Relaxed structures: WNi2Cu

Films of WNi2Cu with (110) faces were cut to different thicknesses. Each has the bulk's composition, and bare surfaces. The in-plane lattice was held at the bulk's, and all atoms relaxed.

WNi2Cu (P4/mmm), relaxed in r2SCAN (VASP):
{"group": "P4/mmm", "cell": {"a": 2.653, "c": 6.852}, "sites": [["Cu", "1b", 0, 0, 0.5], ["Ni", "2h", 0.5, 0.5, 0.2638], ["W", "1a", 0, 0, 0]]}

WNi2Cu (P4/mmm), relaxed in PBEsol (VASP):
{"group": "P4/mmm", "cell": {"a": 2.643, "c": 6.83}, "sites": [["Cu", "1b", 0, 0, 0.5], ["Ni", "2h", 0.5, 0.5, 0.2629], ["W", "1a", 0, 0, 0]]}

The (110) surface of WNi2Cu (P4/mmm), 3.8 Å film, relaxed in r2SCAN (VASP):
8
Lattice="6.8501 0 0 0 3.7522 0 0 0 14.8762" pbc="T T F"
Cu 3.425 1.876 6.52
Ni 1.78 0 6.601
Ni 5.07 0 6.601
W 0 1.876 6.572
W 0 0 8.305
Ni 1.78 1.876 8.275
Ni 5.07 1.876 8.275
Cu 3.425 0 8.356

The (110) surface of WNi2Cu (P4/mmm), 3.8 Å film, relaxed in PBEsol (VASP):
8
Lattice="6.8294 0 0 0 3.7385 0 0 0 14.8762" pbc="T T F"
Cu 3.415 1.869 6.518
Ni 1.775 0 6.606
Ni 5.054 0 6.606
W 0 1.869 6.572
W 0 0 8.304
Ni 1.775 1.869 8.27
Ni 5.054 1.869 8.27
Cu 3.415 0 8.358

The (110) surface of WNi2Cu (P4/mmm), 3.8 Å film, relaxed in LDA (SIESTA):
8
Lattice="6.6816 0 0 0 3.7215 0 0 0 14.8762" pbc="T T F"
Cu 3.341 1.861 6.494
Ni 1.756 0 6.619
Ni 4.925 0 6.619
W 0 1.861 6.578
W 0 0 8.299
Ni 1.756 1.861 8.257
Ni 4.925 1.861 8.257
Cu 3.341 0 8.382

The (110) surface of WNi2Cu (P4/mmm), 5.6 Å film, relaxed in r2SCAN (VASP):
12
Lattice="6.8501 0 0 0 3.7522 0 0 0 16.7525" pbc="T T F"
Cu 3.425 1.876 6.541
Ni 1.747 0 6.569
Ni 5.103 0 6.569
W 0 1.876 6.552
W 0 0 8.376
Cu 3.425 0 8.376
Ni 1.769 1.876 8.376
Ni 5.081 1.876 8.376
Ni 1.747 0 10.184
Ni 5.103 0 10.184
W 0 1.876 10.2
Cu 3.425 1.876 10.211

The (110) surface of WNi2Cu (P4/mmm), 5.6 Å film, relaxed in PBEsol (VASP):
12
Lattice="6.8294 0 0 0 3.7385 0 0 0 16.7525" pbc="T T F"
Ni 1.742 0 6.577
Ni 5.088 0 6.577
W 0 1.869 6.555
Cu 3.415 1.869 6.553
W 0 0 8.376
Cu 3.415 0 8.376
Ni 1.758 1.869 8.376
Ni 5.071 1.869 8.376
Ni 1.742 0 10.176
Ni 5.088 0 10.176
W 0 1.869 10.197
Cu 3.415 1.869 10.199

The (110) surface of WNi2Cu (P4/mmm), 5.6 Å film, relaxed in LDA (SIESTA):
12
Lattice="6.6816 0 0 0 3.7215 0 0 0 16.7525" pbc="T T F"
Cu 3.341 1.861 6.549
Ni 1.718 0 6.594
Ni 4.964 0 6.594
W 0 1.861 6.565
W 0 0 8.376
Cu 3.341 0 8.376
Ni 1.734 1.861 8.376
Ni 4.947 1.861 8.376
Ni 1.718 0 10.158
Ni 4.964 0 10.158
W 0 1.861 10.188
Cu 3.341 1.861 10.204

The (110) surface of WNi2Cu (P4/mmm), 7.5 Å film, relaxed in r2SCAN (VASP):
16
Lattice="6.8501 0 0 0 3.7522 0 0 0 18.6287" pbc="T T F"
Cu 3.425 1.876 6.529
Ni 1.776 0 6.582
Ni 5.075 0 6.582
W 0 1.876 6.558
W 0 0 8.341
Cu 3.425 0 8.371
Ni 1.798 1.876 8.38
Ni 5.052 1.876 8.38
Ni 1.798 0 10.248
Ni 5.052 0 10.248
W 0 1.876 10.288
Cu 3.425 1.876 10.257
Ni 1.776 1.876 12.047
Ni 5.075 1.876 12.047
W 0 0 12.07
Cu 3.425 0 12.1

The (110) surface of WNi2Cu (P4/mmm), 7.5 Å film, relaxed in PBEsol (VASP):
16
Lattice="6.8294 0 0 0 3.7385 0 0 0 18.6287" pbc="T T F"
Cu 3.415 1.869 6.54
Ni 1.769 0 6.591
Ni 5.06 0 6.591
W 0 1.869 6.566
W 0 0 8.346
Cu 3.415 0 8.377
Ni 1.786 1.869 8.381
Ni 5.043 1.869 8.381
Ni 1.786 0 10.247
Ni 5.043 0 10.247
W 0 1.869 10.283
Cu 3.415 1.869 10.251
Ni 1.769 1.869 12.038
Ni 5.06 1.869 12.038
W 0 0 12.063
Cu 3.415 0 12.088

The (110) surface of WNi2Cu (P4/mmm), 7.5 Å film, relaxed in LDA (SIESTA):
16
Lattice="6.6816 0 0 0 3.7215 0 0 0 18.6287" pbc="T T F"
Ni 1.746 0 6.614
Ni 4.936 0 6.614
W 0 1.861 6.58
Cu 3.341 1.861 6.55
W 0 0 8.353
Cu 3.341 0 8.387
Ni 1.759 1.861 8.39
Ni 4.923 1.861 8.39
Ni 1.759 0 10.239
Ni 4.923 0 10.239
Cu 3.341 1.861 10.242
W 0 1.861 10.276
W 0 0 12.049
Ni 1.746 1.861 12.014
Ni 4.936 1.861 12.014
Cu 3.341 0 12.078
